Relaxed structures: MgTi2Pd3

In MgTi2Pd3, every Pd atom was replaced by Cu, Pt or Au. Each began in the structure of MgTi2Pd3, and the atoms and the lattice relaxed within its symmetry.

MgTi2Pd3 (P4/mmm), relaxed in r2SCAN (our DFT code):
{"group": "P4/mmm", "cell": {"a": 2.903, "c": 11.046}, "sites": [["Mg", "1a", 0, 0, 0], ["Pd", "1d", 0.5, 0.5, 0.5], ["Pd", "2h", 0.5, 0.5, 0.1696], ["Ti", "2g", 0, 0, 0.3322]]}

MgTi2Pd3 (P4/mmm), relaxed in SOGGA (VASP):
{"group": "P4/mmm", "cell": {"a": 2.847, "c": 11.153}, "sites": [["Mg", "1a", 0, 0, 0], ["Pd", "1d", 0.5, 0.5, 0.5], ["Pd", "2h", 0.5, 0.5, 0.1702], ["Ti", "2g", 0, 0, 0.3329]]}

MgTi2Pd3 (P4/mmm), relaxed in r2SCAN+D3(BJ) (our DFT code):
{"group": "P4/mmm", "cell": {"a": 2.878, "c": 10.993}, "sites": [["Mg", "1a", 0, 0, 0], ["Pd", "1d", 0.5, 0.5, 0.5], ["Pd", "2h", 0.5, 0.5, 0.1679], ["Ti", "2g", 0, 0, 0.3318]]}

MgTi2Pd3 (P4/mmm), relaxed in HSE06 (our DFT code):
{"group": "P4/mmm", "cell": {"a": 2.909, "c": 10.995}, "sites": [["Mg", "1a", 0, 0, 0], ["Pd", "1d", 0.5, 0.5, 0.5], ["Pd", "2h", 0.5, 0.5, 0.1695], ["Ti", "2g", 0, 0, 0.3318]]}

MgTi2Cu3 (P4/mmm), spin-polarized, relaxed in PBEsol (our DFT code):
{"group": "P4/mmm", "cell": {"a": 3.04, "c": 9.36}, "sites": [["Cu", "1d", 0.5, 0.5, 0.5], ["Cu", "2h", 0.5, 0.5, 0.1831], ["Mg", "1a", 0, 0, 0], ["Ti", "2g", 0, 0, 0.3369]]}

MgTi2Cu3 (P4/mmm), spin-polarized, relaxed in SOGGA (VASP):
{"group": "P4/mmm", "cell": {"a": 3.035, "c": 9.348}, "sites": [["Cu", "1d", 0.5, 0.5, 0.5], ["Cu", "2h", 0.5, 0.5, 0.1828], ["Mg", "1a", 0, 0, 0], ["Ti", "2g", 0, 0, 0.3371]]}

MgTi2Cu3 (P4/mmm), spin-polarized, relaxed in r2SCAN+D3(BJ) (our DFT code):
{"group": "P4/mmm", "cell": {"a": 3.03, "c": 9.336}, "sites": [["Cu", "1d", 0.5, 0.5, 0.5], ["Cu", "2h", 0.5, 0.5, 0.1776], ["Mg", "1a", 0, 0, 0], ["Ti", "2g", 0, 0, 0.3362]]}

MgTi2Cu3 (P4/mmm), spin-polarized, relaxed in HSE06 (our DFT code):
{"group": "P4/mmm", "cell": {"a": 3.052, "c": 9.635}, "sites": [["Cu", "1d", 0.5, 0.5, 0.5], ["Cu", "2h", 0.5, 0.5, 0.1764], ["Mg", "1a", 0, 0, 0], ["Ti", "2g", 0, 0, 0.3374]]}

MgTi2Pt3 (P4/mmm), relaxed in PBEsol (our DFT code):
{"group": "P4/mmm", "cell": {"a": 2.832, "c": 11.318}, "sites": [["Mg", "1a", 0, 0, 0], ["Pt", "1d", 0.5, 0.5, 0.5], ["Pt", "2h", 0.5, 0.5, 0.1705], ["Ti", "2g", 0, 0, 0.3319]]}

MgTi2Pt3 (P4/mmm), relaxed in SOGGA (VASP):
{"group": "P4/mmm", "cell": {"a": 2.82, "c": 11.309}, "sites": [["Mg", "1a", 0, 0, 0], ["Pt", "1d", 0.5, 0.5, 0.5], ["Pt", "2h", 0.5, 0.5, 0.1707], ["Ti", "2g", 0, 0, 0.332]]}

MgTi2Pt3 (P4/mmm), relaxed in r2SCAN+D3(BJ) (our DFT code):
{"group": "P4/mmm", "cell": {"a": 2.838, "c": 11.24}, "sites": [["Mg", "1a", 0, 0, 0], ["Pt", "1d", 0.5, 0.5, 0.5], ["Pt", "2h", 0.5, 0.5, 0.1681], ["Ti", "2g", 0, 0, 0.3309]]}

MgTi2Pt3 (P4/mmm), relaxed in HSE06 (our DFT code):
{"group": "P4/mmm", "cell": {"a": 2.847, "c": 11.333}, "sites": [["Mg", "1a", 0, 0, 0], ["Pt", "1d", 0.5, 0.5, 0.5], ["Pt", "2h", 0.5, 0.5, 0.1704], ["Ti", "2g", 0, 0, 0.3311]]}

MgTi2Au3 (P4/mmm), spin-polarized, relaxed in PBEsol (our DFT code):
{"group": "P4/mmm", "cell": {"a": 2.994, "c": 11.181}, "sites": [["Au", "1d", 0.5, 0.5, 0.5], ["Au", "2h", 0.5, 0.5, 0.1698], ["Mg", "1a", 0, 0, 0], ["Ti", "2g", 0, 0, 0.3325]]}

MgTi2Au3 (P4/mmm), spin-polarized, relaxed in SOGGA (VASP):
{"group": "P4/mmm", "cell": {"a": 2.969, "c": 11.231}, "sites": [["Au", "1d", 0.5, 0.5, 0.5], ["Au", "2h", 0.5, 0.5, 0.1697], ["Mg", "1a", 0, 0, 0], ["Ti", "2g", 0, 0, 0.3327]]}

MgTi2Au3 (P4/mmm), spin-polarized, relaxed in r2SCAN+D3(BJ) (our DFT code):
{"group": "P4/mmm", "cell": {"a": 3.011, "c": 11.108}, "sites": [["Au", "1d", 0.5, 0.5, 0.5], ["Au", "2h", 0.5, 0.5, 0.1663], ["Mg", "1a", 0, 0, 0], ["Ti", "2g", 0, 0, 0.3308]]}

MgTi2Au3 (P4/mmm), spin-polarized, relaxed in HSE06 (our DFT code):
{"group": "P4/mmm", "cell": {"a": 3.01, "c": 11.39}, "sites": [["Au", "1d", 0.5, 0.5, 0.5], ["Au", "2h", 0.5, 0.5, 0.1671], ["Mg", "1a", 0, 0, 0], ["Ti", "2g", 0, 0, 0.331]]}

MgTi2Cu3 (P4/mmm), held on the lattice of MgTi2Pd3, spin-polarized, relaxed in r2SCAN (our DFT code):
{"group": "P4/mmm", "cell": {"a": 2.903, "c": 11.047}, "sites": [["Cu", "1d", 0.5, 0.5, 0.5], ["Cu", "2h", 0.5, 0.5, 0.1753], ["Mg", "1a", 0, 0, 0], ["Ti", "2g", 0, 0, 0.3352]]}

MgTi2Cu3 (P4/mmm), held on the lattice of MgTi2Pd3, spin-polarized, relaxed in PBEsol (our DFT code):
{"group": "P4/mmm", "cell": {"a": 2.861, "c": 11.135}, "sites": [["Cu", "1d", 0.5, 0.5, 0.5], ["Cu", "2h", 0.5, 0.5, 0.1768], ["Mg", "1a", 0, 0, 0], ["Ti", "2g", 0, 0, 0.3361]]}

MgTi2Cu3 (P4/mmm), held on the lattice of MgTi2Pd3, spin-polarized, relaxed in SOGGA (VASP):
{"group": "P4/mmm", "cell": {"a": 2.848, "c": 11.152}, "sites": [["Cu", "1d", 0.5, 0.5, 0.5], ["Cu", "2h", 0.5, 0.5, 0.1764], ["Mg", "1a", 0, 0, 0], ["Ti", "2g", 0, 0, 0.3363]]}

MgTi2Cu3 (P4/mmm), held on the lattice of MgTi2Pd3, spin-polarized, relaxed in r2SCAN+D3(BJ) (our DFT code):
{"group": "P4/mmm", "cell": {"a": 2.878, "c": 10.997}, "sites": [["Cu", "1d", 0.5, 0.5, 0.5], ["Cu", "2h", 0.5, 0.5, 0.1736], ["Mg", "1a", 0, 0, 0], ["Ti", "2g", 0, 0, 0.3345]]}

MgTi2Cu3 (P4/mmm), held on the lattice of MgTi2Pd3, spin-polarized, relaxed in HSE06 (our DFT code) (doubtful):
{"group": "P4/mmm", "cell": {"a": 2.908, "c": 11.0}, "sites": [["Cu", "1d", 0.5, 0.5, 0.5], ["Cu", "2h", 0.5, 0.5, 0.1729], ["Mg", "1a", 0, 0, 0], ["Ti", "2g", 0, 0, 0.3353]]}
